Relaxed structures: CaCoAuSi2

Superlattices of CaCoAuSi2 and CaCoAuGe2 were built with (001) interfaces. Each has n planes of Si and then n of Ge, and n was varied. Each stands free: its atoms and lattice relaxed, so the two kinds of layer share one in-plane lattice. The two pure crystals are given unstrained, in the same structure.

CaCoAuSi2 (I-4m2), spin-polarized, relaxed in PBEsol:
{"group": "I-4m2", "cell": {"a": 4.045, "c": 10.051}, "sites": [["Au", "2d", 0, 0.5, 0.75], ["Ca", "2a", 0, 0, 0], ["Co", "2c", 0, 0.5, 0.25], ["Si", "4e", 0, 0, 0.3815]]}

CaCoAuSi2 (I-4m2), spin-polarized, relaxed in HSEsol (doubtful):
{"group": "I-4m2", "cell": {"a": 4.116, "c": 10.023}, "sites": [["Au", "2d", 0, 0.5, 0.75], ["Ca", "2a", 0, 0, 0], ["Co", "2c", 0, 0.5, 0.25], ["Si", "4e", 0, 0, 0.3825]]}

CaCoAuSiGe (Imm2), 1 + 1 superlattice, spin-polarized, relaxed in r2SCAN:
{"group": "Imm2", "cell": {"a": 4.148, "b": 4.169, "c": 10.202}, "sites": [["Au", "2b", 0, 0.5, 0.2562], ["Ca", "2a", 0, 0, 0.0001], ["Co", "2b", 0, 0.5, 0.753], ["Ge", "2a", 0, 0, 0.615], ["Si", "2a", 0, 0, 0.3757]]}

CaCoAuSiGe (Imm2), 1 + 1 superlattice, spin-polarized, relaxed in HSE06 (doubtful):
{"group": "Imm2", "cell": {"a": 4.214, "b": 4.214, "c": 10.283}, "sites": [["Au", "2b", 0, 0.5, 0.2444], ["Ca", "2a", 0, 0, 0.0001], ["Co", "2b", 0, 0.5, 0.7468], ["Ge", "2a", 0, 0, 0.387], ["Si", "2a", 0, 0, 0.6217]]}

CaCoAuSiGe (Imm2), 1 + 1 superlattice, spin-polarized, relaxed in HSEsol (doubtful):
{"group": "Imm2", "cell": {"a": 4.161, "b": 4.162, "c": 10.201}, "sites": [["Au", "2b", 0, 0.5, 0.2553], ["Ca", "2a", 0, 0, 0.9998], ["Co", "2b", 0, 0.5, 0.7532], ["Ge", "2a", 0, 0, 0.6136], ["Si", "2a", 0, 0, 0.3782]]}

CaCoAuSiGe (P-4m2), 2 + 2 superlattice, spin-polarized, relaxed in r2SCAN (doubtful):
{"group": "P-4m2", "cell": {"a": 4.156, "c": 10.236}, "sites": [["Au", "2g", 0, 0.5, 0.2396], ["Ca", "1a", 0, 0, 0], ["Ca", "1c", 0.5, 0.5, 0.5], ["Co", "2g", 0, 0.5, 0.7574], ["Ge", "2e", 0, 0, 0.378], ["Si", "2f", 0.5, 0.5, 0.1172]]}

CaCoAuSiGe (Imm2), 3 + 3 superlattice, spin-polarized, relaxed in PBEsol:
{"group": "Imm2", "cell": {"a": 4.08, "b": 4.096, "c": 30.746}, "sites": [["Au", "2b", 0, 0.5, 0.0822], ["Au", "2b", 0, 0.5, 0.4213], ["Au", "2b", 0, 0.5, 0.7486], ["Ca", "2a", 0, 0, 0.0012], ["Ca", "2a", 0, 0, 0.3343], ["Ca", "2a", 0, 0, 0.6644], ["Co", "2b", 0, 0.5, 0.2486], ["Co", "2b", 0, 0.5, 0.5823], ["Co", "2b", 0, 0.5, 0.9202], ["Ge", "2a", 0, 0, 0.2028], ["Ge", "2a", 0, 0, 0.7936], ["Ge", "2a", 0, 0, 0.8748], ["Si", "2a", 0, 0, 0.1235], ["Si", "2a", 0, 0, 0.4623], ["Si", "2a", 0, 0, 0.5399]]}

CaCoAuSiGe (Imm2), 3 + 3 superlattice, spin-polarized, relaxed in r2SCAN (doubtful):
{"group": "Imm2", "cell": {"a": 4.154, "b": 4.161, "c": 30.65}, "sites": [["Au", "2b", 0, 0.5, 0.0822], ["Au", "2b", 0, 0.5, 0.4212], ["Au", "2b", 0, 0.5, 0.7487], ["Ca", "2a", 0, 0, 0.0011], ["Ca", "2a", 0, 0, 0.3343], ["Ca", "2a", 0, 0, 0.6646], ["Co", "2b", 0, 0.5, 0.2488], ["Co", "2b", 0, 0.5, 0.5823], ["Co", "2b", 0, 0.5, 0.9199], ["Ge", "2a", 0, 0, 0.2032], ["Ge", "2a", 0, 0, 0.7934], ["Ge", "2a", 0, 0, 0.875], ["Si", "2a", 0, 0, 0.1235], ["Si", "2a", 0, 0, 0.4619], ["Si", "2a", 0, 0, 0.5399]]}

CaCoAuSiGe (P-4m2), 4 + 4 superlattice, spin-polarized, relaxed in PBEsol:
{"group": "P-4m2", "cell": {"a": 4.086, "c": 20.529}, "sites": [["Au", "1a", 0, 0, 0], ["Au", "1d", 0, 0, 0.5], ["Au", "2f", 0.5, 0.5, 0.2588], ["Ca", "2g", 0, 0.5, 0.3787], ["Ca", "2g", 0, 0.5, 0.8714], ["Co", "1b", 0.5, 0.5, 0], ["Co", "1c", 0.5, 0.5, 0.5], ["Co", "2e", 0, 0, 0.2573], ["Ge", "2g", 0, 0.5, 0.0677], ["Ge", "2g", 0, 0.5, 0.1893], ["Si", "2g", 0, 0.5, 0.5633], ["Si", "2g", 0, 0.5, 0.6796]]}

CaCoAuSiGe (P-4m2), 4 + 4 superlattice, spin-polarized, relaxed in r2SCAN (doubtful):
{"group": "P-4m2", "cell": {"a": 4.157, "c": 20.458}, "sites": [["Au", "1a", 0, 0, 0], ["Au", "1d", 0, 0, 0.5], ["Au", "2f", 0.5, 0.5, 0.2587], ["Ca", "2g", 0, 0.5, 0.3786], ["Ca", "2g", 0, 0.5, 0.8715], ["Co", "1b", 0.5, 0.5, 0], ["Co", "1c", 0.5, 0.5, 0.5], ["Co", "2e", 0, 0, 0.2569], ["Ge", "2g", 0, 0.5, 0.0672], ["Ge", "2g", 0, 0.5, 0.1895], ["Si", "2g", 0, 0.5, 0.5632], ["Si", "2g", 0, 0.5, 0.6802]]}

CaCoAuGe2 (I-4m2), spin-polarized, relaxed in r2SCAN:
{"group": "I-4m2", "cell": {"a": 4.215, "c": 10.393}, "sites": [["Au", "2d", 0, 0.5, 0.75], ["Ca", "2a", 0, 0, 0], ["Co", "2c", 0, 0.5, 0.25], ["Ge", "4e", 0, 0, 0.3797]]}

CaCoAuGe2 (I-4m2), spin-polarized, relaxed in HSE06 (doubtful):
{"group": "I-4m2", "cell": {"a": 4.269, "c": 10.459}, "sites": [["Au", "2d", 0, 0.5, 0.75], ["Ca", "2a", 0, 0, 0], ["Co", "2c", 0, 0.5, 0.25], ["Ge", "4e", 0, 0, 0.3819]]}

CaCoAuGe2 (I-4m2), spin-polarized, relaxed in HSEsol (doubtful):
{"group": "I-4m2", "cell": {"a": 4.213, "c": 10.364}, "sites": [["Au", "2d", 0, 0.5, 0.75], ["Ca", "2a", 0, 0, 0], ["Co", "2c", 0, 0.5, 0.25], ["Ge", "4e", 0, 0, 0.3818]]}
